Computed properties of TiAgGa2 (P-6m2)

TiAgGa2 was modelled from TiAgAl2 (P-6m2; itself made from Ag by substitution) by replacing Al by Ga.

The DFT code relaxed the cell in PBEsol, with the DFT code's soft PAW datasets, plane waves to 420 eV, Gaussian smearing of 0.1 eV. A copy was also relaxed with the machine-learned potential PET-OMat-S.

Computing times, on virtual CPUs of a shared Intel Xeon (Granite Rapids) server
Method | k-points | One run
PBEsol | 14×14×4 | 44 s on 1 CPU
r2SCAN | 14×14×4 | 26 s on 1 CPU
PET-OMat-S | n/a | under 1 s on 1 CPU
One run is the wall time to compute the 4-atom cell from scratch, at fixed geometry with those k-points, plus any analysis of its bands, orbitals and charges, which differs between methods.

The plasma energy is the unscreened one, from the bands' slopes on the Fermi surface, which was sampled on a fine grid of its own, and not on the k-mesh. It is not the plasmon's energy, which is shifted by transitions between bands. Among metals that have been measured, Drude fits to optical data mostly come within 10% of such values for simple and noble metals. They are up to about 40% lower for transition metals and their compounds, and lower still for strongly correlated ones. The mean over directions is a root mean square, and can be far from the value in any one direction: here the values in the basal plane and along c differ by a factor of up to 1.9. The resistivity is only the part that phonons cause in a perfect, ordered crystal, by the Boltzmann equation with harmonic phonons and no thermal expansion. In tests, half of 39 compounds measured 1.2 to 2 times PBEsol's, in part from their defects. A third measured more, carbides often several times as much, and a few somewhat less. The mean over directions is the inverse of the mean conductivity, and is near a polycrystal's value.

The crystal is hexagonal (P-6m2). Its primitive cell in JSON:
{"lattice_angstrom": [[2.9095, 0.0, 0.0], [-1.4547, 2.5197, 0.0], [0.0, 0.0, 8.7266]], "species": ["Ga", "Ga", "Ti", "Ag"], "fractional": [[0.3333, 0.6667, 0.751], [0.3333, 0.6667, 0.249], [0.6667, 0.3333, 0.0], [0.6667, 0.3333, 0.5]]}

Method | Formation energy (eV/atom) | Volume per atom (Å³) | Resistivity from phonons at 300 K (mean over directions), in μΩ cm | Drude plasma energy (mean over directions), in eV
PBEsol | −0.244 | 15.99 | 29.6 | 3.92
PET-OMat-S | −0.200 | 16.83 | n/a | n/a

It has no band gap in PBEsol, and the states at the Fermi level are mainly Ti d and Ga p.

At 0 K, PBEsol finds no imaginary vibration in a supercell of 72 atoms.